Relaxed structures: Sn

In pure Sn, a fraction x of the Sn atoms was replaced by Ge. Every composition used one cell of 8 atoms, and the atoms and the lattice relaxed.

Sn (I41/amd), relaxed in vdW-DF3-opt2 (Quantum ESPRESSO):
{"group": "I4_1/amd", "origin": 2, "cell": {"a": 5.868, "c": 3.23}, "sites": [["Sn", "4b", 0, 0.25, 0.375]]}

Sn (I41/amd), relaxed in HISS (our DFT code):
{"group": "I4_1/amd", "origin": 2, "cell": {"a": 5.816, "c": 3.192}, "sites": [["Sn", "4a", 0, 0.25, 0.875]]}

Sn7Ge (I-42m), relaxed in vdW-DF3-opt2 (Quantum ESPRESSO):
{"group": "I-42m", "cell": {"a": 8.196, "c": 6.373}, "sites": [["Ge", "2b", 0, 0, 0.5], ["Sn", "2a", 0, 0, 0], ["Sn", "4d", 0, 0.5, 0.25], ["Sn", "8i", 0.2376, 0.2376, 0.6193]]}

Sn7Ge (I-42m), relaxed in r2SCAN (our DFT code):
{"group": "I-42m", "cell": {"a": 8.163, "c": 6.375}, "sites": [["Ge", "2b", 0, 0, 0.5], ["Sn", "2a", 0, 0, 0], ["Sn", "4d", 0, 0.5, 0.25], ["Sn", "8i", 0.2378, 0.2378, 0.62]]}

Sn7Ge (I-42m), relaxed in HISS (our DFT code):
{"group": "I-42m", "cell": {"a": 8.119, "c": 6.294}, "sites": [["Ge", "2b", 0, 0, 0.5], ["Sn", "2a", 0, 0, 0], ["Sn", "4d", 0, 0.5, 0.25], ["Sn", "8i", 0.2392, 0.2392, 0.3886]]}

Sn7Ge (I-42m), relaxed in HSE06 (our DFT code):
{"group": "I-42m", "cell": {"a": 8.161, "c": 6.308}, "sites": [["Ge", "2b", 0, 0, 0.5], ["Sn", "2a", 0, 0, 0], ["Sn", "4d", 0, 0.5, 0.25], ["Sn", "8i", 0.2393, 0.2393, 0.6092]]}

Sn7Ge (I-42m), relaxed in LDA (CP2K):
{"group": "I-42m", "cell": {"a": 8.006, "c": 6.272}, "sites": [["Ge", "2a", 0, 0, 0], ["Sn", "2b", 0, 0, 0.5], ["Sn", "4d", 0, 0.5, 0.25], ["Sn", "8i", 0.2393, 0.2393, 0.8805]]}

Sn3Ge5 (I-42m), unstable to distortion according to a learned potential, relaxed in PBEsol (our DFT code) (doubtful: the k-mesh, or the interpolation on it, may be too coarse):
{"group": "I-42m", "cell": {"a": 7.583, "c": 6.02}, "sites": [["Ge", "2b", 0, 0, 0.5], ["Ge", "8i", 0.2381, 0.2381, 0.3845], ["Sn", "2a", 0, 0, 0], ["Sn", "4d", 0, 0.5, 0.25]]}

Sn3Ge5 (I-42m), unstable to distortion according to a learned potential, relaxed in vdW-DF3-opt2 (Quantum ESPRESSO):
{"group": "I-42m", "cell": {"a": 7.66, "c": 6.091}, "sites": [["Ge", "2b", 0, 0, 0.5], ["Ge", "8i", 0.2372, 0.2372, 0.3815], ["Sn", "2a", 0, 0, 0], ["Sn", "4d", 0, 0.5, 0.25]]}

Sn3Ge5 (I-42m), unstable to distortion according to a learned potential, relaxed in r2SCAN (our DFT code):
{"group": "I-42m", "cell": {"a": 7.623, "c": 6.086}, "sites": [["Ge", "2b", 0, 0, 0.5], ["Ge", "8i", 0.2376, 0.2376, 0.3809], ["Sn", "2a", 0, 0, 0], ["Sn", "4d", 0, 0.5, 0.25]]}

Sn3Ge5 (I-42m), unstable to distortion according to a learned potential, relaxed in HISS (our DFT code):
{"group": "I-42m", "cell": {"a": 7.558, "c": 6.034}, "sites": [["Ge", "2b", 0, 0, 0.5], ["Ge", "8i", 0.2389, 0.2389, 0.6117], ["Sn", "2a", 0, 0, 0], ["Sn", "4d", 0, 0.5, 0.25]]}

Sn3Ge5 (I-42m), unstable to distortion according to a learned potential, relaxed in HSE06 (our DFT code):
{"group": "I-42m", "cell": {"a": 7.631, "c": 6.01}, "sites": [["Ge", "2b", 0, 0, 0.5], ["Ge", "8i", 0.2391, 0.2391, 0.391], ["Sn", "2a", 0, 0, 0], ["Sn", "4d", 0, 0.5, 0.25]]}

Sn3Ge5 (I-42m), unstable to distortion according to a learned potential, relaxed in LDA (CP2K):
{"group": "I-42m", "cell": {"a": 7.508, "c": 5.998}, "sites": [["Ge", "2b", 0, 0, 0.5], ["Ge", "8i", 0.2381, 0.2381, 0.3815], ["Sn", "2a", 0, 0, 0], ["Sn", "4d", 0, 0.5, 0.25]]}

SnGe7 (I-42m), unstable to distortion according to a learned potential, relaxed in PBEsol (our DFT code) (doubtful: the k-mesh, or the interpolation on it, may be too coarse):
{"group": "I-42m", "cell": {"a": 7.338, "c": 5.796}, "sites": [["Ge", "2a", 0, 0, 0], ["Ge", "4d", 0, 0.5, 0.25], ["Ge", "8i", 0.2383, 0.2383, 0.139], ["Sn", "2b", 0, 0, 0.5]]}

SnGe7 (I-42m), unstable to distortion according to a learned potential, relaxed in vdW-DF3-opt2 (Quantum ESPRESSO):
{"group": "I-42m", "cell": {"a": 7.408, "c": 5.873}, "sites": [["Ge", "2a", 0, 0, 0], ["Ge", "4d", 0, 0.5, 0.25], ["Ge", "8i", 0.2377, 0.2377, 0.8611], ["Sn", "2b", 0, 0, 0.5]]}

SnGe7 (I-42m), unstable to distortion according to a learned potential, relaxed in r2SCAN (our DFT code):
{"group": "I-42m", "cell": {"a": 7.368, "c": 5.86}, "sites": [["Ge", "2a", 0, 0, 0], ["Ge", "4d", 0, 0.5, 0.25], ["Ge", "8i", 0.2376, 0.2376, 0.1384], ["Sn", "2b", 0, 0, 0.5]]}

SnGe7 (I-42m), unstable to distortion according to a learned potential, relaxed in HISS (our DFT code):
{"group": "I-42m", "cell": {"a": 7.306, "c": 5.82}, "sites": [["Ge", "2a", 0, 0, 0], ["Ge", "4d", 0, 0.5, 0.25], ["Ge", "8i", 0.2386, 0.2386, 0.8588], ["Sn", "2b", 0, 0, 0.5]]}

SnGe7 (I-42m), unstable to distortion according to a learned potential, relaxed in HSE06 (our DFT code):
{"group": "I-42m", "cell": {"a": 7.363, "c": 5.822}, "sites": [["Ge", "2a", 0, 0, 0], ["Ge", "4d", 0, 0.5, 0.25], ["Ge", "8i", 0.2386, 0.2386, 0.8571], ["Sn", "2b", 0, 0, 0.5]]}

SnGe7 (I-42m), unstable to distortion according to a learned potential, relaxed in LDA (CP2K):
{"group": "I-42m", "cell": {"a": 7.248, "c": 5.811}, "sites": [["Ge", "2a", 0, 0, 0], ["Ge", "4d", 0, 0.5, 0.25], ["Ge", "8i", 0.2388, 0.2388, 0.8643], ["Sn", "2b", 0, 0, 0.5]]}

Ge (I41/amd), relaxed in vdW-DF3-opt2 (Quantum ESPRESSO):
{"group": "I4_1/amd", "origin": 2, "cell": {"a": 5.134, "c": 2.882}, "sites": [["Ge", "4b", 0, 0.25, 0.375]]}

Ge (I41/amd), relaxed in HISS (our DFT code):
{"group": "I4_1/amd", "origin": 2, "cell": {"a": 5.069, "c": 2.846}, "sites": [["Ge", "4a", 0, 0.25, 0.875]]}

Ge (I41/amd), relaxed in HSE06 (our DFT code):
{"group": "I4_1/amd", "origin": 2, "cell": {"a": 5.126, "c": 2.832}, "sites": [["Ge", "4b", 0, 0.25, 0.375]]}
